Tetragonal Ca2CuAsO4 from first principles

Ca2CuAsO4 was derived from Ca2CuSbO4 (P4/mmm; itself made from SrFeO2 by substitution) by replacing Sb by As.

GPAW relaxed the cell in PBE, with GPAW's PBE PAW data sets, plane waves to 800 eV, Gaussian smearing of 0.1 eV. A copy was also relaxed with the machine-learned potential MACE-MPA-0.

Computing times, on virtual CPUs of a shared server
Method | k-points | One run
PBE (GPAW) | 10×10×6 | 2.7 min on 4 CPUs
MACE-MPA-0 | n/a | under 1 s on 1 CPU
One run is the wall time to compute the 8-atom cell from scratch, at fixed geometry with those k-points, plus any analysis of its bands, orbitals and charges, which differs between methods.

A machine-learned potential finds that this structure, once disturbed, distorts and gains at least 96 meV per atom.

Tetragonal, P4/mmm (No. 123), with a = 4.020 Å, c = 6.412 Å
O 2f (0, 1/2, 0), 2e (0, 1/2, 1/2)
Ca 2h (1/2, 1/2, 0.265)
Cu 1b (0, 0, 1/2)
As 1a (0, 0, 0)

Ca has 8 O at 2.51 to 2.63 Å; Cu has 4 O at 2.01 Å; As has 4 O at 2.01 Å.

Formation energy (eV/atom): PBE gives −1.699, MACE-MPA-0 gives −1.862
Volume per atom (Å³): PBE gives 12.95, MACE-MPA-0 gives 13.23
Bulk modulus (GPa): MACE-MPA-0 gives 99
Highest TO phonon at Γ (cm⁻¹): MACE-MPA-0 gives 501

It has no band gap in PBE.

At 0 K, local-orbital PBE in the program CP2K finds it unstable, with imaginary vibration at the zone centre (down to 236i cm⁻¹).